Relaxed structures: Ru5Ir

One point defect at a time was put into Ru5Ir: Ru vacancy (next to 2 Ir and 10 Ru); Ru-on-Ir antisite. The perfect cell has 36 atoms. Its lattice was held, and the atoms relaxed.

Ru5Ir (P-62m), relaxed in PBEsol:
{"group": "P-62m", "cell": {"a": 4.673, "c": 4.261}, "sites": [["Ir", "1a", 0, 0, 0], ["Ru", "2c", "1/3", "2/3", 0], ["Ru", "3g", 0, 0.6649, 0.5]]}

Ru5Ir (P-62m), relaxed in r2SCAN+SOC:
{"group": "P-62m", "cell": {"a": 4.696, "c": 4.275}, "sites": [["Ir", "1a", 0, 0, 0], ["Ru", "2c", "1/3", "2/3", 0], ["Ru", "3g", 0, 0.6648, 0.5]]}

A neutral Ru vacancy (next to 2 Ir and 10 Ru) in Ru5Ir (P-62m), 36-atom cell, relaxed in r2SCAN:
{"group": "Amm2", "cell": {"a": 8.555, "b": 8.129, "c": 14.08}, "sites": [["Ir", "4c", 0.2484, 0, 0.9982], ["Ir", "4c", 0.2507, 0, 0.6675], ["Ir", "4c", 0.2507, 0, 0.3332], ["Ru", "2a", 0, 0, 0.2217], ["Ru", "2a", 0, 0, 0.5549], ["Ru", "2b", 0.5, 0, 0.2215], ["Ru", "2b", 0.5, 0, 0.5548], ["Ru", "2b", 0.5, 0, 0.8889], ["Ru", "4d", 0, 0.1643, 0.389], ["Ru", "4d", 0, 0.1684, 0.7209], ["Ru", "4d", 0, 0.1685, 0.0565], ["Ru", "4e", 0.5, 0.1667, 0.0556], ["Ru", "4e", 0.5, 0.1677, 0.7234], ["Ru", "4e", 0.5, 0.1687, 0.3889], ["Ru", "8f", 0.2489, 0.1623, 0.8346], ["Ru", "8f", 0.25, 0.1662, 0.1666], ["Ru", "8f", 0.2508, 0.1683, 0.4996]]}

A neutral Ru vacancy (next to 2 Ir and 10 Ru) in Ru5Ir (P-62m), 36-atom cell, relaxed in PBEsol:
{"group": "Amm2", "cell": {"a": 8.523, "b": 8.095, "c": 14.02}, "sites": [["Ir", "4c", 0.2494, 0, 0.3325], ["Ir", "4c", 0.2494, 0, 0.6667], ["Ir", "4c", 0.2516, 0, 0.0018], ["Ru", "2a", 0, 0, 0.1112], ["Ru", "2a", 0, 0, 0.4451], ["Ru", "2a", 0, 0, 0.7784], ["Ru", "2b", 0.5, 0, 0.445], ["Ru", "2b", 0.5, 0, 0.7783], ["Ru", "4d", 0, 0.1666, 0.9444], ["Ru", "4d", 0, 0.1677, 0.2768], ["Ru", "4d", 0, 0.1685, 0.6112], ["Ru", "4e", 0.5, 0.1647, 0.6109], ["Ru", "4e", 0.5, 0.1683, 0.2789], ["Ru", "4e", 0.5, 0.1684, 0.9436], ["Ru", "8f", 0.2492, 0.1682, 0.5003], ["Ru", "8f", 0.25, 0.1663, 0.8334], ["Ru", "8f", 0.2511, 0.1627, 0.1655]]}

A neutral Ru vacancy (next to 2 Ir and 10 Ru) in Ru5Ir (P-62m), 36-atom cell, relaxed in r2SCAN+SOC:
{"group": "Amm2", "cell": {"a": 8.55, "b": 8.134, "c": 14.088}, "sites": [["Ir", "4c", 0.2493, 0, 0.6668], ["Ir", "4c", 0.2494, 0, 0.3326], ["Ir", "4c", 0.2515, 0, 0.0017], ["Ru", "2a", 0, 0, 0.1111], ["Ru", "2a", 0, 0, 0.4451], ["Ru", "2a", 0, 0, 0.7784], ["Ru", "2b", 0.5, 0, 0.4451], ["Ru", "2b", 0.5, 0, 0.7784], ["Ru", "4d", 0, 0.1667, 0.9443], ["Ru", "4d", 0, 0.1676, 0.2767], ["Ru", "4d", 0, 0.1685, 0.6111], ["Ru", "4e", 0.5, 0.1644, 0.611], ["Ru", "4e", 0.5, 0.1684, 0.2791], ["Ru", "4e", 0.5, 0.1684, 0.9435], ["Ru", "8f", 0.2493, 0.1681, 0.5004], ["Ru", "8f", 0.25, 0.1663, 0.8333], ["Ru", "8f", 0.2511, 0.1625, 0.1655]]}

A neutral Ru-on-Ir antisite in Ru5Ir (P-62m), 36-atom cell, relaxed in r2SCAN:
{"group": "P-6m2", "cell": {"a": 8.129, "c": 8.555}, "sites": [["Ir", "1b", 0, 0, 0.5], ["Ir", "1c", "1/3", "2/3", 0], ["Ir", "1d", "1/3", "2/3", 0.5], ["Ir", "1e", "2/3", "1/3", 0], ["Ir", "1f", "2/3", "1/3", 0.5], ["Ru", "1a", 0, 0, 0], ["Ru", "6l", 0.3321, 0.0002, 0], ["Ru", "6m", 0.3329, 0.0002, 0.5], ["Ru", "6n", 0.11, 0.555, 0.2498], ["Ru", "6n", 0.1112, 0.2224, 0.249], ["Ru", "6n", 0.4428, 0.2214, 0.2497]]}

A neutral Ru-on-Ir antisite in Ru5Ir (P-62m), 36-atom cell, relaxed in PBEsol:
{"group": "P-6m2", "cell": {"a": 8.095, "c": 8.523}, "sites": [["Ir", "1b", 0, 0, 0.5], ["Ir", "1c", "1/3", "2/3", 0], ["Ir", "1d", "1/3", "2/3", 0.5], ["Ir", "1e", "2/3", "1/3", 0], ["Ir", "1f", "2/3", "1/3", 0.5], ["Ru", "1a", 0, 0, 0], ["Ru", "6l", 0.3322, 0.0001, 0], ["Ru", "6m", 0.3329, 0.0002, 0.5], ["Ru", "6n", 0.1101, 0.555, 0.2498], ["Ru", "6n", 0.1112, 0.2224, 0.2491], ["Ru", "6n", 0.4429, 0.2214, 0.2497]]}

A neutral Ru-on-Ir antisite in Ru5Ir (P-62m), 36-atom cell, relaxed in r2SCAN+SOC:
{"group": "P-6m2", "cell": {"a": 8.134, "c": 8.55}, "sites": [["Ir", "1b", 0, 0, 0.5], ["Ir", "1c", "1/3", "2/3", 0], ["Ir", "1d", "1/3", "2/3", 0.5], ["Ir", "1e", "2/3", "1/3", 0], ["Ir", "1f", "2/3", "1/3", 0.5], ["Ru", "1a", 0, 0, 0], ["Ru", "6l", 0.3322, 0.0001, 0], ["Ru", "6m", 0.333, 0.0002, 0.5], ["Ru", "6n", 0.1101, 0.555, 0.2498], ["Ru", "6n", 0.1112, 0.2224, 0.249], ["Ru", "6n", 0.4428, 0.2214, 0.2496]]}
